Relaxed structures: MgPb2SSe2

In MgPb2SSe2, a fraction x of the Mg atoms was replaced by Cd. Every composition used one cell of 12 atoms with 2 of these sites, and the atoms and the lattice relaxed.

MgPb2SSe2 (Cmc21), relaxed in rSCAN (VASP):
{"group": "Cmc2_1", "cell": {"a": 17.208, "b": 6.165, "c": 6.176}, "sites": [["Mg", "4a", 0, 0.1747, 0.515], ["Pb", "8b", 0.1596, 0.2599, 0.0746], ["S", "4a", 0, 0.2129, 0.1168], ["Se", "8b", 0.1478, 0.2581, 0.5912]]}

MgCdPb4S2Se4 (Cm), relaxed in PBEsol (our DFT code):
{"group": "Cm", "cell": {"a": 6.082, "b": 17.137, "c": 6.123, "beta": 90.06}, "sites": [["Cd", "2a", 0.1787, 0, 0.9841], ["Mg", "2a", 0.3209, 0.5, 0.4836], ["Pb", "4b", 0.2427, 0.3393, 0.9214], ["Pb", "4b", 0.2579, 0.1612, 0.423], ["S", "2a", 0.2233, 0, 0.402], ["S", "2a", 0.2647, 0.5, 0.885], ["Se", "4b", 0.2495, 0.3495, 0.4076], ["Se", "4b", 0.2561, 0.1525, 0.9073]]}

MgCdPb4S2Se4 (Cm), relaxed in rSCAN (VASP):
{"group": "Cm", "cell": {"a": 6.173, "b": 17.264, "c": 6.207, "beta": 90.01}, "sites": [["Cd", "2a", 0.1811, 0, 0.0186], ["Mg", "2a", 0.3232, 0.5, 0.5143], ["Pb", "4b", 0.2395, 0.3408, 0.0732], ["Pb", "4b", 0.2622, 0.1597, 0.5725], ["S", "2a", 0.2149, 0, 0.6011], ["S", "2a", 0.27, 0.5, 0.1209], ["Se", "4b", 0.2436, 0.3523, 0.5953], ["Se", "4b", 0.26, 0.1517, 0.0949]]}

CdPb2SSe2 (Cmc21), relaxed in PBEsol (our DFT code) (doubtful: two programs disagree under PBEsol):
{"group": "Cmc2_1", "cell": {"a": 17.141, "b": 6.097, "c": 6.161}, "sites": [["Cd", "4a", 0, 0.1796, 0.5135], ["Pb", "8b", 0.161, 0.2595, 0.0765], ["S", "4a", 0, 0.2361, 0.102], ["Se", "8b", 0.1524, 0.2542, 0.5975]]}
